Relaxed structures: SrPdF6

Biaxial strain was applied to SrPdF6 in the (001) plane. Positive strain is tensile. Indices refer to the conventional cell of the ordered crystal (Fm-3m). The atoms and the rest of the lattice relaxed, so that the only stress is the imposed one.

SrPdF6 (Fm-3m), relaxed in r2SCAN (our DFT code):
{"group": "Fm-3m", "cell": {"a": 8.603}, "sites": [["F", "24e", 0, 0, 0.2782], ["Pd", "4b", 0, 0, 0.5], ["Sr", "4a", 0, 0, 0]]}

SrPdF6 (Fm-3m), relaxed in LDA (VASP):
{"group": "Fm-3m", "cell": {"a": 8.451}, "sites": [["F", "24e", 0, 0, 0.2765], ["Pd", "4b", 0, 0, 0.5], ["Sr", "4a", 0, 0, 0]]}

SrPdF6 (Fm-3m), relaxed in r2SCAN+D3(BJ) (our DFT code):
{"group": "Fm-3m", "cell": {"a": 8.584}, "sites": [["F", "24e", 0, 0, 0.2779], ["Pd", "4b", 0, 0, 0.5], ["Sr", "4a", 0, 0, 0]]}

SrPdF6 (Fm-3m), relaxed in mBEEF (VASP):
{"group": "Fm-3m", "cell": {"a": 8.617}, "sites": [["F", "24e", 0, 0, 0.2791], ["Pd", "4b", 0, 0, 0.5], ["Sr", "4a", 0, 0, 0]]}

SrPdF6 (Fm-3m), relaxed in HSEsol (our DFT code):
{"group": "Fm-3m", "cell": {"a": 8.516}, "sites": [["F", "24e", 0, 0, 0.2791], ["Pd", "4b", 0, 0, 0.5], ["Sr", "4a", 0, 0, 0]]}

SrPdF6 (Fm-3m), +1% biaxial strain in the (001) plane, relaxed in r2SCAN (our DFT code):
{"group": "I4/mmm", "cell": {"a": 6.145, "c": 8.59}, "sites": [["F", "4e", 0, 0, 0.2779], ["F", "8h", 0.2203, 0.2203, 0.5], ["Pd", "2b", 0, 0, 0.5], ["Sr", "2a", 0, 0, 0]]}

SrPdF6 (Fm-3m), +1% biaxial strain in the (001) plane, relaxed in PBEsol (our DFT code):
{"group": "I4/mmm", "cell": {"a": 6.117, "c": 8.551}, "sites": [["F", "4e", 0, 0, 0.277], ["F", "8h", 0.2212, 0.2212, 0.5], ["Pd", "2b", 0, 0, 0.5], ["Sr", "2a", 0, 0, 0]]}

SrPdF6 (Fm-3m), +1% biaxial strain in the (001) plane, relaxed in LDA (VASP):
{"group": "I4/mmm", "cell": {"a": 6.035, "c": 8.439}, "sites": [["F", "4e", 0, 0, 0.2762], ["F", "8h", 0.2222, 0.2222, 0.5], ["Pd", "2b", 0, 0, 0.5], ["Sr", "2a", 0, 0, 0]]}

SrPdF6 (Fm-3m), +1% biaxial strain in the (001) plane, relaxed in mBEEF (VASP):
{"group": "I4/mmm", "cell": {"a": 6.154, "c": 8.603}, "sites": [["F", "4e", 0, 0, 0.2787], ["F", "8h", 0.2195, 0.2195, 0.5], ["Pd", "2b", 0, 0, 0.5], ["Sr", "2a", 0, 0, 0]]}

SrPdF6 (Fm-3m), +1% biaxial strain in the (001) plane, relaxed in HSEsol (our DFT code):
{"group": "I4/mmm", "cell": {"a": 6.082, "c": 8.501}, "sites": [["F", "4e", 0, 0, 0.2787], ["F", "8h", 0.2194, 0.2194, 0.5], ["Pd", "2b", 0, 0, 0.5], ["Sr", "2a", 0, 0, 0]]}

SrPdF6 (Fm-3m), +1% biaxial strain in the (001) plane, relaxed in HSE06 (VASP):
{"group": "I4/mmm", "cell": {"a": 6.147, "c": 8.593}, "sites": [["F", "4e", 0, 0, 0.279], ["F", "8h", 0.2191, 0.2191, 0.5], ["Pd", "2b", 0, 0, 0.5], ["Sr", "2a", 0, 0, 0]]}

SrPdF6 (Fm-3m), +2% biaxial strain in the (001) plane, relaxed in r2SCAN (our DFT code):
{"group": "I4/mmm", "cell": {"a": 6.205, "c": 8.577}, "sites": [["F", "4e", 0, 0, 0.2775], ["F", "8h", 0.2189, 0.2189, 0.5], ["Pd", "2b", 0, 0, 0.5], ["Sr", "2a", 0, 0, 0]]}

SrPdF6 (Fm-3m), +2% biaxial strain in the (001) plane, relaxed in PBEsol (our DFT code):
{"group": "I4/mmm", "cell": {"a": 6.178, "c": 8.535}, "sites": [["F", "4e", 0, 0, 0.2765], ["F", "8h", 0.2197, 0.2197, 0.5], ["Pd", "2b", 0, 0, 0.5], ["Sr", "2a", 0, 0, 0]]}

SrPdF6 (Fm-3m), +2% biaxial strain in the (001) plane, relaxed in LDA (VASP):
{"group": "I4/mmm", "cell": {"a": 6.095, "c": 8.428}, "sites": [["F", "4e", 0, 0, 0.2759], ["F", "8h", 0.2207, 0.2207, 0.5], ["Pd", "2b", 0, 0, 0.5], ["Sr", "2a", 0, 0, 0]]}

SrPdF6 (Fm-3m), +2% biaxial strain in the (001) plane, relaxed in mBEEF (VASP):
{"group": "I4/mmm", "cell": {"a": 6.215, "c": 8.589}, "sites": [["F", "4e", 0, 0, 0.2783], ["F", "8h", 0.218, 0.218, 0.5], ["Pd", "2b", 0, 0, 0.5], ["Sr", "2a", 0, 0, 0]]}

SrPdF6 (Fm-3m), +2% biaxial strain in the (001) plane, relaxed in HSEsol (our DFT code):
{"group": "I4/mmm", "cell": {"a": 6.142, "c": 8.487}, "sites": [["F", "4e", 0, 0, 0.2783], ["F", "8h", 0.2179, 0.2179, 0.5], ["Pd", "2b", 0, 0, 0.5], ["Sr", "2a", 0, 0, 0]]}

SrPdF6 (Fm-3m), +2% biaxial strain in the (001) plane, relaxed in HSE06 (VASP):
{"group": "I4/mmm", "cell": {"a": 6.208, "c": 8.578}, "sites": [["F", "4e", 0, 0, 0.2786], ["F", "8h", 0.2176, 0.2176, 0.5], ["Pd", "2b", 0, 0, 0.5], ["Sr", "2a", 0, 0, 0]]}

SrPdF6 (Fm-3m), +3% biaxial strain in the (001) plane, relaxed in r2SCAN (our DFT code):
{"group": "I4/mmm", "cell": {"a": 6.266, "c": 8.564}, "sites": [["F", "4e", 0, 0, 0.2771], ["F", "8h", 0.2173, 0.2173, 0.5], ["Pd", "2b", 0, 0, 0.5], ["Sr", "2a", 0, 0, 0]]}

SrPdF6 (Fm-3m), +3% biaxial strain in the (001) plane, relaxed in PBEsol (our DFT code):
{"group": "I4/mmm", "cell": {"a": 6.239, "c": 8.521}, "sites": [["F", "4e", 0, 0, 0.2761], ["F", "8h", 0.2181, 0.2181, 0.5], ["Pd", "2b", 0, 0, 0.5], ["Sr", "2a", 0, 0, 0]]}

SrPdF6 (Fm-3m), +3% biaxial strain in the (001) plane, relaxed in LDA (VASP):
{"group": "I4/mmm", "cell": {"a": 6.155, "c": 8.417}, "sites": [["F", "4e", 0, 0, 0.2755], ["F", "8h", 0.2192, 0.2192, 0.5], ["Pd", "2b", 0, 0, 0.5], ["Sr", "2a", 0, 0, 0]]}

SrPdF6 (Fm-3m), +3% biaxial strain in the (001) plane, relaxed in r2SCAN+D3(BJ) (our DFT code):
{"group": "I4/mmm", "cell": {"a": 6.252, "c": 8.547}, "sites": [["F", "4e", 0, 0, 0.2769], ["F", "8h", 0.2177, 0.2177, 0.5], ["Pd", "2b", 0, 0, 0.5], ["Sr", "2a", 0, 0, 0]]}

SrPdF6 (Fm-3m), +3% biaxial strain in the (001) plane, relaxed in mBEEF (VASP):
{"group": "I4/mmm", "cell": {"a": 6.276, "c": 8.575}, "sites": [["F", "4e", 0, 0, 0.2779], ["F", "8h", 0.2165, 0.2165, 0.5], ["Pd", "2b", 0, 0, 0.5], ["Sr", "2a", 0, 0, 0]]}

SrPdF6 (Fm-3m), +3% biaxial strain in the (001) plane, relaxed in HSEsol (our DFT code):
{"group": "I4/mmm", "cell": {"a": 6.202, "c": 8.474}, "sites": [["F", "4e", 0, 0, 0.2779], ["F", "8h", 0.2163, 0.2163, 0.5], ["Pd", "2b", 0, 0, 0.5], ["Sr", "2a", 0, 0, 0]]}

SrPdF6 (Fm-3m), +3% biaxial strain in the (001) plane, relaxed in HSE06 (VASP):
{"group": "I4/mmm", "cell": {"a": 6.269, "c": 8.564}, "sites": [["F", "4e", 0, 0, 0.2782], ["F", "8h", 0.216, 0.216, 0.5], ["Pd", "2b", 0, 0, 0.5], ["Sr", "2a", 0, 0, 0]]}

SrPdF6 (Fm-3m), +3% biaxial strain in the (001) plane, other dimensions held, relaxed in r2SCAN (our DFT code):
{"group": "I4/mmm", "cell": {"a": 6.266, "c": 8.604}, "sites": [["F", "4e", 0, 0, 0.2777], ["F", "8h", 0.2173, 0.2173, 0.5], ["Pd", "2b", 0, 0, 0.5], ["Sr", "2a", 0, 0, 0]]}

SrPdF6 (Fm-3m), +3% biaxial strain in the (001) plane, other dimensions held, relaxed in PBEsol (our DFT code):
{"group": "I4/mmm", "cell": {"a": 6.239, "c": 8.566}, "sites": [["F", "4e", 0, 0, 0.2769], ["F", "8h", 0.2181, 0.2181, 0.5], ["Pd", "2b", 0, 0, 0.5], ["Sr", "2a", 0, 0, 0]]}

SrPdF6 (Fm-3m), +3% biaxial strain in the (001) plane, other dimensions held, relaxed in LDA (VASP):
{"group": "I4/mmm", "cell": {"a": 6.155, "c": 8.451}, "sites": [["F", "4e", 0, 0, 0.2761], ["F", "8h", 0.2193, 0.2193, 0.5], ["Pd", "2b", 0, 0, 0.5], ["Sr", "2a", 0, 0, 0]]}

SrPdF6 (Fm-3m), +3% biaxial strain in the (001) plane, other dimensions held, relaxed in mBEEF (VASP):
{"group": "I4/mmm", "cell": {"a": 6.276, "c": 8.617}, "sites": [["F", "4e", 0, 0, 0.2786], ["F", "8h", 0.2165, 0.2165, 0.5], ["Pd", "2b", 0, 0, 0.5], ["Sr", "2a", 0, 0, 0]]}

SrPdF6 (Fm-3m), +3% biaxial strain in the (001) plane, other dimensions held, relaxed in HSEsol (our DFT code):
{"group": "I4/mmm", "cell": {"a": 6.202, "c": 8.516}, "sites": [["F", "4e", 0, 0, 0.2786], ["F", "8h", 0.2163, 0.2163, 0.5], ["Pd", "2b", 0, 0, 0.5], ["Sr", "2a", 0, 0, 0]]}

SrPdF6 (Fm-3m), +3% biaxial strain in the (001) plane, other dimensions held, relaxed in HSE06 (VASP):
{"group": "I4/mmm", "cell": {"a": 6.269, "c": 8.607}, "sites": [["F", "4e", 0, 0, 0.2789], ["F", "8h", 0.216, 0.216, 0.5], ["Pd", "2b", 0, 0, 0.5], ["Sr", "2a", 0, 0, 0]]}
